Relaxed structures: Ca4RhPd3

One point defect at a time was put into Ca4RhPd3: Pd-on-Rh antisite; Pd vacancy (site 1 of 3); Pd vacancy (site 2 of 3). The perfect cell has 32 atoms. Its lattice was held, and the atoms relaxed.

A neutral Pd-on-Rh antisite in Ca4RhPd3 (P4/mmm), 32-atom cell, relaxed in r2SCAN:
{"group": "I4/mmm", "cell": {"a": 9.808, "c": 13.931}, "sites": [["Ca", "16n", 0, 0.249, 0.3772], ["Ca", "16n", 0, 0.2528, 0.1245], ["Pd", "2a", 0, 0, 0], ["Pd", "4d", 0, 0.5, 0.25], ["Pd", "4e", 0, 0, 0.2498], ["Pd", "8f", 0.25, 0.25, 0.25], ["Pd", "8h", 0.2499, 0.2499, 0], ["Rh", "2b", 0, 0, 0.5], ["Rh", "4c", 0, 0.5, 0]]}

A neutral Pd-on-Rh antisite in Ca4RhPd3 (P4/mmm), 32-atom cell, relaxed in PBEsol:
{"group": "I4/mmm", "cell": {"a": 9.705, "c": 13.792}, "sites": [["Ca", "16n", 0, 0.2491, 0.3771], ["Ca", "16n", 0, 0.2527, 0.1246], ["Pd", "2a", 0, 0, 0], ["Pd", "4d", 0, 0.5, 0.25], ["Pd", "4e", 0, 0, 0.2499], ["Pd", "8f", 0.25, 0.25, 0.25], ["Pd", "8h", 0.2499, 0.2499, 0], ["Rh", "2b", 0, 0, 0.5], ["Rh", "4c", 0, 0.5, 0]]}

A neutral Pd vacancy (site 1 of 3) in Ca4RhPd3 (P4/mmm), 32-atom cell, relaxed in r2SCAN:
{"group": "I4/mmm", "cell": {"a": 9.808, "c": 13.931}, "sites": [["Ca", "16n", 0, 0.2504, 0.1274], ["Ca", "16n", 0, 0.2507, 0.3728], ["Pd", "2b", 0, 0, 0.5], ["Pd", "4c", 0, 0.5, 0], ["Pd", "8f", 0.25, 0.25, 0.25], ["Pd", "8h", 0.2476, 0.2476, 0.5], ["Rh", "4d", 0, 0.5, 0.25], ["Rh", "4e", 0, 0, 0.2515]]}

A neutral Pd vacancy (site 1 of 3) in Ca4RhPd3 (P4/mmm), 32-atom cell, relaxed in PBEsol:
{"group": "I4/mmm", "cell": {"a": 9.705, "c": 13.792}, "sites": [["Ca", "16n", 0, 0.2499, 0.127], ["Ca", "16n", 0, 0.2506, 0.3729], ["Pd", "2b", 0, 0, 0.5], ["Pd", "4c", 0, 0.5, 0], ["Pd", "8f", 0.25, 0.25, 0.25], ["Pd", "8h", 0.2468, 0.2468, 0.5], ["Rh", "4d", 0, 0.5, 0.25], ["Rh", "4e", 0, 0, 0.2522]]}

A neutral Pd vacancy (site 2 of 3) in Ca4RhPd3 (P4/mmm), 32-atom cell, relaxed in r2SCAN:
{"group": "I4/mmm", "cell": {"a": 9.808, "c": 13.931}, "sites": [["Ca", "16n", 0, 0.2497, 0.1225], ["Ca", "16n", 0, 0.2508, 0.3765], ["Pd", "2b", 0, 0, 0.5], ["Pd", "4c", 0, 0.5, 0], ["Pd", "4d", 0, 0.5, 0.25], ["Pd", "4e", 0, 0, 0.2521], ["Pd", "8f", 0.25, 0.25, 0.25], ["Rh", "8h", 0.2482, 0.2482, 0.5]]}

A neutral Pd vacancy (site 2 of 3) in Ca4RhPd3 (P4/mmm), 32-atom cell, relaxed in PBEsol:
{"group": "I4/mmm", "cell": {"a": 9.705, "c": 13.792}, "sites": [["Ca", "16n", 0, 0.2492, 0.3776], ["Ca", "16n", 0, 0.2507, 0.1236], ["Pd", "2a", 0, 0, 0], ["Pd", "4c", 0, 0.5, 0], ["Pd", "4d", 0, 0.5, 0.25], ["Pd", "4e", 0, 0, 0.2473], ["Pd", "8f", 0.25, 0.25, 0.25], ["Rh", "8h", 0.2475, 0.2475, 0]]}
